Crystal record: Na3FeO4 (I4/mmm)

This crystal was derived from K3OsO4 (I4/mmm) by replacing Os by Fe, then replacing K by Na.

How was it computed?
The geometry is from HSE06 (VASP, 520 eV cutoff) under symmetry constraints. Single-point runs followed with PBEsol+SOC (VASP). Values from r2SCAN (VASP) follow a separate relaxation.

Computing times, on virtual CPUs of a shared AMD EPYC server
Method | k-points | One run
HSE06 (VASP) | 3×3×3 | not given
r2SCAN (VASP) | 9×9×9 | not given
PBEsol+SOC (VASP) | 9×9×9 | not given
PBEsol+DMFT (w2dynamics) | 8×8×8 | 6.8 min on 8 CPUs
One run is the wall time to compute the 8-atom cell from scratch, at fixed geometry with those k-points, plus any analysis of its bands, orbitals and charges, which differs between methods. Semilocal runs correct the energies, forces and stresses of HSE06 (VASP) for a coarse k-mesh, and a single run's time leaves them out. DMFT's k-points and times are for primitive cells, which can have fewer atoms, and one run covers its bands and all the iterations of its loop.

A machine-learned potential finds that this structure, once disturbed, distorts and gains at least 92 meV per atom. The HSE06 k-mesh is coarse, which can put its gap about 0.05 eV off. Bulk Na3FeO4 was computed with parallel spins. At its relaxed geometry under PBEsol, one antiparallel start ends about 15 meV per magnetic atom lower, so the moment, gap and stability given are not the ground state's.

Where are the atoms?
The crystal is tetragonal (I4/mmm). Its primitive cell in POSCAR format:
Na3FeO4
1.0
-2.8442 2.8442 3.283
2.8442 -2.8442 3.283
2.8442 2.8442 -3.283
O Na Fe
4 3 1
Direct
0.2808 0.2808 0.5616
0.7192 0.7192 0.4384
0.2808 0.7192 0
0.7192 0.2808 0
0 0 0
0.75 0.25 0.5
0.25 0.75 0.5
0.5 0.5 0

What does the calculation predict?
Property | Method and value
Band gap (eV) | HSE06 gives 0.72, r2SCAN gives 0.14, PBEsol+SOC gives 0.10
Formation energy (eV/atom) | HSE06 gives −1.201, r2SCAN gives −1.407
Spin moment per atom (μB) | HSE06 gives 0.62, r2SCAN gives 0.62, PBEsol+SOC gives 0.62
Volume per atom (Å³) | HSE06 gives 13.28, r2SCAN gives 12.86

Dynamical mean-field theory (PBEsol+DMFT in w2dynamics; U = 7.2 eV and J = 0.82 eV on Fe d; a static U of 8 eV on O p) describes the paramagnet at 600 K. Such results depend on U and J, and some true Mott insulators stay metals. The paramagnet is a bad metal, in which d electrons of Fe scatter too strongly to form quasiparticles, so it has no mass enhancement. It has unscreened d moments of up to 3.1 μB.

What is known of its stability?
At 0 K, the machine-learned potential MACE-MPA-0 finds it unstable, with imaginary vibration at the zone centre (down to 152i cm⁻¹).